TaMoPd10 (C2/m)

TaMoPd10 was modelled from TaPd5 (Cmmm) by replacing 50% of the Ta by Hf in an ordered pattern, then replacing Hf by Mo.

How was it computed?
Structure relaxed by r2SCAN in our DFT code. Also run on that structure: all-electron WC+SOC (FLEUR). Relaxed separately: the hybrid HSE06 (our DFT code) and PBEsol (our DFT code).

Computing times, on virtual CPUs of a shared AMD EPYC server
Method | k-points | One run
r2SCAN (our DFT code) | 5×5×5 | 1.8 min on 1 CPU
PBEsol (our DFT code) | 5×5×5 | 62 s on 1 CPU
WC+SOC (FLEUR) | 5×5×5 | not given
mBEEF (VASP) | 5×5×5 | not given
r2SCAN (our DFT code, second run) | 5×5×5 | 64 s on 1 CPU
HSE06 (our DFT code) | 5×5×5 | 2 min on 6 CPUs
One run is the wall time to compute the 12-atom cell from scratch, at fixed geometry with those k-points, plus any analysis of its bands, orbitals and charges, which differs between methods.

HSE06 tends to make a metal's bands too wide and its moments too large, so a GGA is often nearer to measurement. The density of states is a broadened average over interpolated bands, and can be 20% or more from the value at the Fermi level itself.

Where are the atoms?
The crystal is monoclinic, C2/m (No. 12), with a = 7.885 Å, b = 7.869 Å, c = 6.137 Å, β = 108.7°. Its sites are Pd 4e (1/4, 1/4, 0), 4i (0.171, 0, 0.682), 4i (0.330, 0, 0.320), 8j (0.082, 0.249, 0.327); Mo 2a (0, 0, 0); Ta 2b (0, 1/2, 0).

What is known of its stability?
At 0 K, r2SCAN finds no imaginary vibration at the zone centre.

What does the calculation predict?
Property | Method and value
Formation energy (eV/atom) | r2SCAN gives −0.238, HSE06 gives −0.316, PBEsol gives −0.260
Volume per atom (Å³) | r2SCAN gives 15.03, HSE06 gives 14.96, PBEsol gives 14.71
Bulk modulus (GPa) | PBEsol gives 219
Density of states within 0.4 eV of E_F (states/eV per atom) | r2SCAN gives 0.66, HSE06 gives 0.46, PBEsol gives 0.72, WC+SOC gives 0.73
Shear modulus (GPa) | PBEsol gives 91
Debye temperature from elasticity (K) | PBEsol gives 365
Highest phonon at Γ (cm⁻¹) | r2SCAN gives 230, PBEsol gives 235

It has no band gap in r2SCAN, and the states at the Fermi level are mainly Pd d and Mo d. It has none in HSE06 either.